Relaxed structures: PdCl2

One point defect at a time was put into a sheet of PdCl2: Cl vacancy; Pd-on-Cl antisite; Pd vacancy. The perfect cell has 36 atoms. Its lattice was held, and the atoms relaxed.

A sheet of PdCl2, relaxed in HSE06:
36
Lattice="6.4023 12.3641 0 -12.8045 0 0 0 0 15.7275" pbc="T T F"
Cl -7.995 3.079 6.555
Cl -4.794 3.103 6.555
Cl -1.593 3.079 6.555
Cl 1.608 3.103 6.555
Cl -7.995 7.2 6.555
Cl -4.794 7.224 6.555
Cl -1.593 7.2 6.555
Cl 1.608 7.224 6.555
Cl -4.794 11.346 6.555
Cl -1.593 11.322 6.555
Cl 1.608 11.346 6.555
Cl 4.809 11.322 6.555
Pd -6.402 0 7.864
Pd 0 0 7.864
Pd -9.603 2.061 7.864
Pd -3.201 2.061 7.864
Pd -6.402 4.121 7.864
Pd 0 4.121 7.864
Pd -3.201 6.182 7.864
Pd 3.201 6.182 7.864
Pd -6.402 8.243 7.864
Pd 0 8.243 7.864
Pd -3.201 10.303 7.864
Pd 3.201 10.303 7.864
Cl -11.211 1.042 9.172
Cl -8.01 1.018 9.172
Cl -4.809 1.042 9.172
Cl -1.608 1.018 9.172
Cl -8.01 5.14 9.172
Cl -1.608 5.14 9.172
Cl -4.809 5.164 9.172
Cl 1.593 5.164 9.172
Cl -4.809 9.285 9.172
Cl -1.608 9.261 9.172
Cl 1.593 9.285 9.172
Cl 4.794 9.261 9.172

A sheet of PdCl2, relaxed in PBEsol:
36
Lattice="6.3653 11.8471 0 -12.7306 0 0 0 0 15.7275" pbc="T T F"
Cl -7.947 2.946 6.542
Cl -1.581 2.946 6.542
Cl -11.129 2.978 6.542
Cl -4.764 2.978 6.542
Cl -7.947 6.895 6.542
Cl -4.764 6.927 6.542
Cl -1.581 6.895 6.542
Cl 1.601 6.927 6.542
Cl -1.581 10.844 6.542
Cl 4.784 10.844 6.542
Cl -4.764 10.876 6.542
Cl 1.601 10.876 6.542
Pd -6.365 0 7.864
Pd 0 0 7.864
Pd -9.548 1.975 7.864
Pd -3.183 1.975 7.864
Pd -6.365 3.949 7.864
Pd 0 3.949 7.864
Pd -3.183 5.924 7.864
Pd 3.183 5.924 7.864
Pd -6.365 7.898 7.864
Pd 0 7.898 7.864
Pd -3.183 9.873 7.864
Pd 3.183 9.873 7.864
Cl -11.149 1.003 9.186
Cl -7.967 0.971 9.186
Cl -4.784 1.003 9.186
Cl -1.601 0.971 9.186
Cl -7.967 4.92 9.186
Cl -1.601 4.92 9.186
Cl -4.784 4.952 9.186
Cl 1.581 4.952 9.186
Cl -4.784 8.901 9.186
Cl -1.601 8.869 9.186
Cl 1.581 8.901 9.186
Cl 4.764 8.869 9.186

A sheet of PdCl2, relaxed in r2SCAN:
36
Lattice="6.4447 11.7895 0 -12.8894 0 0 0 0 15.7275" pbc="T T F"
Cl -8.043 2.926 6.518
Cl -1.598 2.926 6.518
Cl -11.265 2.969 6.518
Cl -4.82 2.969 6.518
Cl -8.043 6.856 6.518
Cl -4.82 6.899 6.518
Cl -1.598 6.856 6.518
Cl 1.624 6.899 6.518
Cl -4.82 10.829 6.518
Cl -1.598 10.785 6.518
Cl 1.624 10.829 6.518
Cl 4.847 10.785 6.518
Pd -6.445 0 7.864
Pd 0 0 7.864
Pd -9.667 1.965 7.864
Pd -3.222 1.965 7.864
Pd -6.445 3.93 7.864
Pd 0 3.93 7.864
Pd -3.222 5.895 7.864
Pd 3.222 5.895 7.864
Pd -6.445 7.86 7.864
Pd 0 7.86 7.864
Pd -3.222 9.825 7.864
Pd 3.222 9.825 7.864
Cl -11.291 1.004 9.209
Cl -8.069 0.961 9.209
Cl -4.847 1.004 9.209
Cl -1.624 0.961 9.209
Cl -8.069 4.891 9.209
Cl -4.847 4.934 9.209
Cl -1.624 4.891 9.209
Cl 1.598 4.934 9.209
Cl -1.624 8.82 9.209
Cl 4.82 8.82 9.209
Cl -4.847 8.864 9.209
Cl 1.598 8.864 9.209

A neutral Cl vacancy in a sheet of PdCl2, 36-atom cell, spin-polarized, relaxed in HSE06:
35
Lattice="6.4023 12.3641 0 -12.8045 0 0 0 0 15.7275" pbc="T T F"
Cl -7.724 3.37 6.312
Cl -1.657 7.322 6.441
Cl -1.583 11.313 6.358
Cl -4.789 11.648 6.372
Cl -4.607 3.171 6.572
Cl -4.868 7.199 6.577
Cl 4.888 10.985 6.643
Cl 1.665 11.246 6.571
Cl -8.103 7.024 6.749
Cl 1.499 6.857 6.822
Cl -1.458 3.046 6.905
Pd -9.456 2.35 7.501
Pd -0.093 0.085 7.709
Pd -3.271 10.441 7.664
Pd -3.156 6.264 7.832
Pd -0.034 12.305 7.763
Pd -6.227 4.183 7.851
Pd -6.474 8.189 7.921
Pd -0.066 8.219 7.859
Pd -3.205 1.985 7.96
Pd 3.171 10.156 7.952
Pd -9.615 5.956 8.134
Cl -11.554 1.841 8.499
Pd 0.017 3.845 8.473
Cl -8.118 0.916 8.973
Cl -1.704 9.392 8.999
Cl -4.917 9.514 9.016
Cl -4.93 1.014 9.143
Cl -1.726 0.732 9.207
Cl -4.628 5.154 9.233
Cl -1.401 5.528 9.151
Cl 1.504 9.205 9.236
Cl -7.867 5.005 9.285
Cl -8.091 9.091 9.302
Cl 1.728 4.897 9.633

A neutral Cl vacancy in a sheet of PdCl2, 36-atom cell, spin-polarized, relaxed in PBEsol:
35
Lattice="6.3653 11.8471 0 -12.7306 0 0 0 0 15.7275" pbc="T T F"
Cl -1.577 10.9 6.292
Cl -4.767 11.174 6.295
Cl -7.673 3.175 6.379
Cl -1.647 7.001 6.426
Cl -4.843 6.852 6.529
Cl 1.644 10.769 6.541
Cl -4.567 3.062 6.598
Cl 4.847 10.508 6.601
Cl -8.075 6.635 6.734
Cl 1.47 6.464 6.841
Cl -1.434 2.964 6.934
Pd -9.428 2.394 7.604
Pd -3.253 10.026 7.59
Pd -0.074 0.082 7.682
Pd -0.035 11.813 7.724
Pd -3.147 6.013 7.845
Pd -0.059 7.859 7.846
Pd -6.185 4.003 7.906
Pd -6.442 7.801 7.873
Pd 3.151 9.716 7.926
Pd -3.163 1.899 7.979
Pd -9.571 5.62 8.162
Cl -11.446 1.789 8.501
Pd 0.011 3.72 8.535
Cl -8.086 0.936 8.929
Cl -4.889 9.121 8.942
Cl -1.68 9.056 8.954
Cl -4.888 0.931 9.146
Cl -1.677 0.68 9.223
Cl -1.428 5.366 9.219
Cl 1.502 8.802 9.229
Cl -4.61 4.969 9.279
Cl -8.041 8.674 9.268
Cl -7.818 4.754 9.355
Cl 1.701 4.744 9.733

A neutral Cl vacancy in a sheet of PdCl2, 36-atom cell, spin-polarized, relaxed in r2SCAN:
35
Lattice="6.4447 11.7895 0 -12.8894 0 0 0 0 15.7275" pbc="T T F"
Cl -7.752 3.135 6.299
Cl -1.614 10.861 6.316
Cl -4.847 11.055 6.278
Cl -1.67 6.985 6.425
Cl -4.903 6.849 6.517
Cl 1.641 10.709 6.521
Cl -4.608 3.033 6.557
Cl 4.872 10.455 6.559
Cl -8.17 6.647 6.693
Cl 1.495 6.492 6.805
Cl -1.43 2.939 6.897
Pd -9.53 2.298 7.528
Pd -3.297 9.974 7.637
Pd -0.082 0.043 7.676
Pd -3.196 5.989 7.85
Pd -0.031 11.761 7.756
Pd -6.267 3.965 7.865
Pd -6.523 7.783 7.888
Pd -0.068 7.846 7.868
Pd 3.175 9.67 7.927
Pd -3.184 1.886 7.969
Pd -9.688 5.637 8.137
Cl -11.573 1.74 8.511
Pd 0.024 3.703 8.523
Cl -8.149 0.948 9.012
Cl -1.707 9.017 9.028
Cl -4.944 9.065 9.015
Cl -1.684 0.669 9.241
Cl -4.92 0.932 9.174
Cl -1.467 5.32 9.244
Cl -7.928 4.725 9.323
Cl -4.692 4.934 9.281
Cl -8.145 8.652 9.3
Cl 1.515 8.778 9.273
Cl 1.722 4.753 9.725

A neutral Pd-on-Cl antisite in a sheet of PdCl2, 36-atom cell, spin-polarized, relaxed in HSE06:
36
Lattice="6.4023 12.3641 0 -12.8045 0 0 0 0 15.7275" pbc="T T F"
Cl -7.989 3.041 6.524
Cl -7.946 6.949 6.534
Cl -4.742 7.267 6.539
Cl -1.47 11.111 6.521
Cl 4.944 11.132 6.538
Cl 1.745 11.493 6.483
Cl -4.666 11.552 6.532
Cl -1.388 2.999 6.633
Cl -4.697 3.292 6.562
Pd -10.737 3.856 6.644
Cl -1.556 6.963 6.604
Cl 1.651 7.222 6.556
Pd 0.007 0.025 7.828
Pd -3.171 2.086 7.839
Pd -6.437 8.179 7.805
Pd -0.037 8.175 7.837
Pd -3.208 10.285 7.804
Pd 3.204 10.275 7.796
Pd 0.031 12.303 7.817
Pd -9.542 2.068 7.939
Pd -6.426 4.138 7.866
Pd -9.627 6.122 7.906
Pd -3.262 6.147 7.939
Pd -0.005 4.212 8.064
Cl -1.716 0.844 9.126
Cl -4.896 1.187 9.093
Cl -11.375 1.316 9.111
Cl 4.665 9.05 9.104
Cl -1.728 9.083 9.115
Cl -4.943 9.414 9.069
Cl 1.48 9.409 9.078
Cl -8.068 0.677 9.175
Cl -8.107 4.984 9.21
Cl -4.956 5.266 9.228
Cl 1.538 5.365 9.321
Cl -1.814 5.064 9.354

A neutral Pd-on-Cl antisite in a sheet of PdCl2, 36-atom cell, spin-polarized, relaxed in PBEsol:
36
Lattice="6.3653 11.8471 0 -12.7306 0 0 0 0 15.7275" pbc="T T F"
Cl -7.964 2.962 6.503
Cl -4.677 3.157 6.549
Cl -7.901 6.63 6.525
Cl -4.71 6.931 6.539
Cl 1.627 6.851 6.537
Cl -1.47 10.628 6.475
Cl 4.923 10.643 6.532
Cl 1.736 11.008 6.45
Cl -4.642 11.106 6.508
Cl -1.565 6.62 6.574
Cl -1.346 2.916 6.669
Pd -10.66 3.824 6.668
Pd 0.003 0.045 7.817
Pd -3.146 2.016 7.845
Pd -6.399 7.812 7.804
Pd -0.048 7.795 7.809
Pd 3.179 9.827 7.785
Pd -3.2 9.855 7.778
Pd 0.025 11.779 7.781
Pd -9.484 2.024 7.927
Pd -6.388 3.967 7.878
Pd -3.237 5.857 7.949
Pd -9.559 5.877 7.956
Pd 0.033 4.051 8.134
Cl -8.035 0.632 9.142
Cl -1.707 0.802 9.141
Cl -4.872 1.128 9.08
Cl -11.331 1.363 9.077
Cl 4.618 8.622 9.106
Cl -1.727 8.683 9.091
Cl -4.923 9.037 9.064
Cl 1.46 8.994 9.063
Cl -8.032 4.771 9.268
Cl -4.906 5.016 9.267
Cl -1.789 4.832 9.394
Cl 1.539 5.186 9.411

A neutral Pd-on-Cl antisite in a sheet of PdCl2, 36-atom cell, spin-polarized, relaxed in r2SCAN:
36
Lattice="6.4447 11.7895 0 -12.8894 0 0 0 0 15.7275" pbc="T T F"
Cl 1.721 10.922 6.433
Cl -8.06 2.897 6.459
Cl -4.744 3.083 6.511
Cl -8.035 6.639 6.482
Cl 1.623 6.846 6.514
Cl -4.806 6.882 6.493
Cl -1.518 10.642 6.477
Cl 4.941 10.649 6.5
Cl -4.736 10.992 6.479
Cl -1.384 2.904 6.613
Pd -10.84 3.737 6.642
Cl -1.61 6.676 6.558
Pd 0.009 0.032 7.83
Pd -3.171 1.99 7.845
Pd -6.469 3.918 7.846
Pd -6.485 7.784 7.797
Pd -0.048 7.794 7.836
Pd -3.237 9.815 7.799
Pd 3.218 9.795 7.795
Pd 0.035 11.734 7.813
Pd -9.604 1.984 7.928
Pd -3.289 5.849 7.932
Pd 3.194 5.841 7.92
Pd 0.017 4.037 8.102
Cl -4.879 1.086 9.132
Cl -11.41 1.246 9.148
Cl 4.712 8.634 9.139
Cl -4.956 8.944 9.1
Cl 1.512 8.937 9.12
Cl -8.078 0.679 9.22
Cl -1.683 0.839 9.187
Cl -8.133 4.75 9.239
Cl -1.717 8.702 9.154
Cl -4.965 4.962 9.253
Cl -1.807 4.858 9.399
Cl 1.569 5.134 9.403

A neutral Pd vacancy in a sheet of PdCl2, 36-atom cell, spin-polarized, relaxed in HSE06:
35
Lattice="6.4023 12.3641 0 -12.8045 0 0 0 0 15.7275" pbc="T T F"
Cl 1.509 3.77 6.183
Cl 1.798 11.839 6.409
Cl -1.47 2.798 6.511
Cl -4.543 3.368 6.54
Cl -7.752 6.825 6.622
Cl 5.071 11.137 6.563
Cl -1.443 11.156 6.62
Cl -4.533 7.411 6.736
Cl 1.854 7.514 6.672
Cl -4.556 11.949 6.718
Cl -7.427 2.161 6.808
Cl -1.287 6.633 6.805
Pd 3.181 10.453 7.695
Pd -6.35 3.895 7.84
Pd -0.008 4.029 7.831
Pd -9.563 6.044 7.842
Pd -6.394 0.092 7.897
Pd -0.052 0.226 7.888
Pd -3.201 2.061 7.864
Pd -6.402 8.243 7.864
Pd 0 8.243 7.864
Pd -3.241 10.441 7.885
Pd -3.181 6.032 8.033
Cl -11.78 1.961 8.919
Cl 1.287 9.852 8.922
Cl -8.248 4.536 9.009
Cl 4.533 9.074 8.991
Cl 1.443 5.329 9.108
Cl -1.854 8.972 9.055
Cl -5.052 9.661 9.105
Cl -1.859 0.753 9.188
Cl -4.932 1.323 9.216
Cl -5.071 5.349 9.165
Cl -1.798 4.646 9.319
Cl -7.911 0.351 9.544

A neutral Pd vacancy in a sheet of PdCl2, 36-atom cell, spin-polarized, relaxed in PBEsol:
35
Lattice="6.3653 11.8471 0 -12.7306 0 0 0 0 15.7275" pbc="T T F"
Cl 1.516 3.612 6.222
Cl 1.773 11.313 6.373
Cl -1.463 2.692 6.523
Cl -4.529 3.243 6.526
Cl 5.044 10.657 6.546
Cl -7.719 6.545 6.592
Cl 1.834 7.225 6.639
Cl -1.445 10.63 6.589
Cl -4.516 7.104 6.716
Cl -4.531 11.438 6.702
Cl -7.43 2.124 6.757
Cl -1.281 6.327 6.799
Pd 3.163 10.011 7.691
Pd -6.324 3.762 7.832
Pd -9.516 5.806 7.828
Pd -6.351 0.05 7.861
Pd -0.041 0.187 7.895
Pd -3.183 1.975 7.864
Pd -0.014 3.899 7.866
Pd -6.365 7.898 7.864
Pd 0 7.898 7.864
Pd -3.214 9.99 7.899
Pd -3.163 5.785 8.037
Cl 1.281 9.469 8.929
Cl -11.666 1.825 8.97
Cl -8.2 4.358 9.025
Cl 4.516 8.692 9.012
Cl 1.445 5.166 9.139
Cl -1.834 8.572 9.089
Cl -5.012 9.251 9.135
Cl -1.836 0.706 9.202
Cl -4.902 1.257 9.204
Cl -5.044 5.139 9.181
Cl -1.773 4.483 9.354
Cl -7.881 0.337 9.505

A neutral Pd vacancy in a sheet of PdCl2, 36-atom cell, spin-polarized, relaxed in r2SCAN:
35
Lattice="6.4447 11.7895 0 -12.8894 0 0 0 0 15.7275" pbc="T T F"
Cl 1.549 3.556 6.207
Cl 1.764 11.238 6.364
Cl -1.48 2.669 6.506
Cl -4.585 3.221 6.492
Cl -7.832 6.557 6.532
Cl 5.072 10.607 6.523
Cl 1.836 7.205 6.587
Cl -1.487 10.568 6.589
Cl -7.527 2.125 6.708
Cl -1.315 6.325 6.73
Cl -4.587 7.066 6.674
Cl -4.614 11.345 6.703
Pd 3.193 9.954 7.711
Pd -6.392 3.76 7.813
Pd -9.629 5.803 7.8
Pd -6.453 0.061 7.872
Pd -0.053 0.17 7.915
Pd -3.222 1.965 7.864
Pd 0.009 3.869 7.855
Pd -6.445 7.86 7.864
Pd 0 7.86 7.864
Pd -3.26 9.916 7.927
Pd -3.193 5.765 8.016
Cl -11.807 1.804 9.02
Cl -8.275 4.375 9.025
Cl 1.315 9.395 8.998
Cl 1.487 5.151 9.138
Cl -1.836 8.514 9.141
Cl 4.587 8.653 9.053
Cl -1.86 0.709 9.236
Cl -4.965 1.261 9.221
Cl -5.072 5.112 9.205
Cl -5.057 9.162 9.195
Cl -1.764 4.482 9.363
Cl -7.993 0.374 9.521
